Relaxed structures: Co2Pd2Ni3

In Co2Pd2Ni3, every Ni atom was replaced by Fe, Cu or Pt. Each began in the structure of Co2Pd2Ni3, and the atoms and the lattice relaxed within its symmetry.

Co2Pd2Cu3 (Imm2), held on the lattice of Co2Pd2Ni3, spin-polarized, relaxed in PBEsol:
{"group": "Imm2", "cell": {"a": 2.573, "b": 3.533, "c": 18.059}, "sites": [["Co", "2a", 0, 0, 0.713], ["Co", "2a", 0, 0, 0.9979], ["Cu", "2a", 0, 0, 0.1444], ["Cu", "2a", 0, 0, 0.4286], ["Cu", "2a", 0, 0, 0.8615], ["Pd", "2a", 0, 0, 0.285], ["Pd", "2a", 0, 0, 0.5696]]}
